Computed properties of GePb5C5Sn (Pmm2)

GePb5C5Sn was built from GeSi5C5Sn (Pmm2; itself made from SiC by substitution) by replacing Si by Pb.

We optimised the atoms and lattice with plane-wave r2SCAN in VASP, keeping the symmetry. We then ran the hybrid HSE06 (VASP) on the result. For comparison we relaxed it with the machine-learned potential SevenNet-l3i5.

Computing times, on virtual CPUs of a shared Intel Xeon server
Method | k-points | One run
r2SCAN (VASP) | 8×8×2 | 2.2 min on 12 CPUs
r2SCAN+rVV10 (VASP) | 8×8×2 | 4.5 min on 8 CPUs
TM (VASP) | 8×8×2 | 47 min on 4 CPUs
HSE06 (VASP) | 8×8×2 | 46 min on 16 CPUs
SevenNet-l3i5 | n/a | under 1 s on 1 CPU
One run is the wall time to compute the 12-atom cell from scratch, at fixed geometry with those k-points, plus any analysis of its bands, orbitals and charges, which differs between methods. HSE06 (VASP) takes its exact exchange from every second k-point along each axis.

The formation energy's elemental references include diamond-cubic C. Optical values are for the mean permittivity over polarisations, from direct transitions, broadened by 0.1 eV or more, and lack excitons, local fields and phonons. They have a k-mesh of their own (12×12×4), which can leave them a few per cent off. Free electrons have Gaussian fillings of 0.2 eV here, and an assumed damping of 0.1 eV. In tests on known metals, the reflectance of orange or red light was typically 5 points off, but up to 30 in coloured ones such as copper and gold. In tests on known crystals, the index and extinction at 193 nm were typically 0.1 off, and at times 0.6. HSE06 tends to make a metal's bands too wide and its moments too large, so a GGA is often nearer to measurement. The density of states is a broadened average over interpolated bands, and can be 20% or more from the value at the Fermi level itself.

The crystal is orthorhombic (Pmm2). Its primitive cell in POSCAR format:
GePb5C5Sn
1.0
3.7877 0 0
0 3.785 0
0 0 16.9258
C Pb Ge Sn
5 5 1 1
Direct
0 0 0.9715
0 0 0.3592
0.5 0.5 0.5169
0 0 0.6741
0.5 0.5 0.8127
0.5 0 0.2809
0 0.5 0.4393
0.5 0 0.595
0.5 0 0.8917
0 0.5 0.05
0.5 0.5 0.1654
0 0.5 0.7432

At 0 K, SevenNet-l3i5 finds it unstable, with imaginary vibration in a supercell of 48 atoms (down to 37i cm⁻¹). In r2SCAN it is unstable against its elements.

Formation energy (eV/atom): r2SCAN gives 1.143, SevenNet-l3i5 gives 1.176
Volume per atom (Å³): r2SCAN gives 20.22, SevenNet-l3i5 gives 20.44
Reflectance at 589 nm (%): r2SCAN gives 37.0
Refractive index at 589 nm: r2SCAN gives 3.31
Extinction coefficient at 193 nm: r2SCAN gives 2.13
Bulk modulus (GPa): SevenNet-l3i5 gives 66
Density of states within 0.4 eV of E_F (states/eV per atom): r2SCAN gives 0.16, HSE06 gives 0.11

It has no band gap in r2SCAN. It has none in HSE06 either.